Crystal record: Rb2NiP2 (Cmcm)

The starting structure is Materials Project mp-1205511.

Method
VASP relaxed the atoms and the lattice in PBE, with PBE PAW potentials (P, Ni_pv, Rb_sv), a 520 eV cutoff, Gaussian smearing of 0.1 eV and 5×5×5 k-points along the computed cell's own vectors. The spins are collinear and spin–orbit coupling is left out, so no moment has an orbital part. An atom's moment is the part within a sphere round it, so the atoms' moments needn't add up to the cell's.

Computing times, on virtual CPUs of a shared server
Method | k-points | Work | Runs | Total CPU time
PBE (VASP) | 5×5×5 | 1 cell of 10 atoms, relaxed | 8 | 5.4 h
A total includes any relaxation, mostly from another method's geometry, and further runs for band edges, spin states, other properties or references, whose cells and meshes can differ.

The PBE formation energy is against the pure elements, each relaxed by the same method, and has no fitted corrections. In a test on known compounds, such values lay typically 0.05 eV per atom from measured enthalpies, and over 0.18 in one case of ten. It doesn't show whether the crystal is stable against other compounds.

Structure
The crystal is orthorhombic (Cmcm). Its 10-atom cell in extended XYZ format, in Å:
10
Lattice="3.3498 -7.102 0 3.3498 7.102 0 0 0 5.7803" pbc="T T T"
P 5.607 -1.346 1.445
P 1.093 1.346 4.335
P 1.093 -1.346 1.445
P 5.607 1.346 4.335
Ni 0 0 0
Ni 0 0 2.89
Rb 3.35 -4.068 1.445
Rb 3.35 4.068 4.335
Rb 3.35 1.212 1.445
Rb 3.35 -1.212 4.335

Spin moments in μB, in the same order of atoms:
PBE: 0.00 0.00 0.00 0.00 0.00 0.00 0.00 0.00 0.00 0.00

Results
Net spin moment of the 10-atom cell: PBE gives 0.00 μB
Formation energy: PBE gives −0.456 eV/atom
Volume: PBE gives 27.50 Å³ per atom

In PBE the state given has no atom with a moment of 0.1 μB or more, and a gap at the computed k-points. Its spins started with sizes of 1.5 μB on Ni. The crystal was first relaxed from a start with parallel spins, and two other patterns of signs were then tried at that geometry. Both ended with much the same moments as the first. An order that wasn't tried may lie lower. The relaxation kept the symmetry of the atoms and their starting spins. Any distortions of under 0.02 Å were then averaged out.